Relaxed structures: TiVO4

A uniaxial stress strained TiVO4 along [100]. Positive strain is tensile. Indices refer to the conventional cell of the ordered crystal (P21/c). On the tetragonal axes of the simpler crystal in which Ti and V aren't told apart, [100] is of the type <101>. The atoms and the rest of the lattice relaxed, so that the only stress is the imposed one.

TiVO4 (P21/c), -0.8% uniaxial strain along [100], spin-polarized, relaxed in PBE (VASP):
{"group": "P2_1/c", "cell": {"a": 5.413, "b": 4.637, "c": 5.441, "beta": 115.04}, "sites": [["O", "4e", 0.1545, 0.691, 0.8539], ["O", "4e", 0.3556, 0.1983, 0.1564], ["Ti", "2a", 0, 0, 0], ["V", "2d", 0.5, 0, 0.5]]}

TiVO4 (P21/c), -1.6% uniaxial strain along [100], spin-polarized, relaxed in PBE (VASP):
{"group": "P2_1/c", "cell": {"a": 5.369, "b": 4.66, "c": 5.426, "beta": 114.66}, "sites": [["O", "4e", 0.1525, 0.6884, 0.8549], ["O", "4e", 0.3574, 0.196, 0.1556], ["Ti", "2a", 0, 0, 0], ["V", "2d", 0.5, 0, 0.5]]}

TiVO4 (P21/c), -2.4% uniaxial strain along [100], spin-polarized, relaxed in PBE (VASP):
{"group": "P2_1/c", "cell": {"a": 5.326, "b": 4.681, "c": 5.413, "beta": 114.28}, "sites": [["O", "4e", 0.1508, 0.6864, 0.8555], ["O", "4e", 0.359, 0.1943, 0.1553], ["Ti", "2a", 0, 0, 0], ["V", "2d", 0.5, 0, 0.5]]}

TiVO4 (P21/c), -2.4% uniaxial strain along [100], other dimensions held, spin-polarized, relaxed in PBE (VASP):
{"group": "P2_1/c", "cell": {"a": 5.327, "b": 4.614, "c": 5.431, "beta": 114.9}, "sites": [["O", "4e", 0.1516, 0.6895, 0.8541], ["O", "4e", 0.3583, 0.1976, 0.1565], ["Ti", "2a", 0, 0, 0], ["V", "2d", 0.5, 0, 0.5]]}
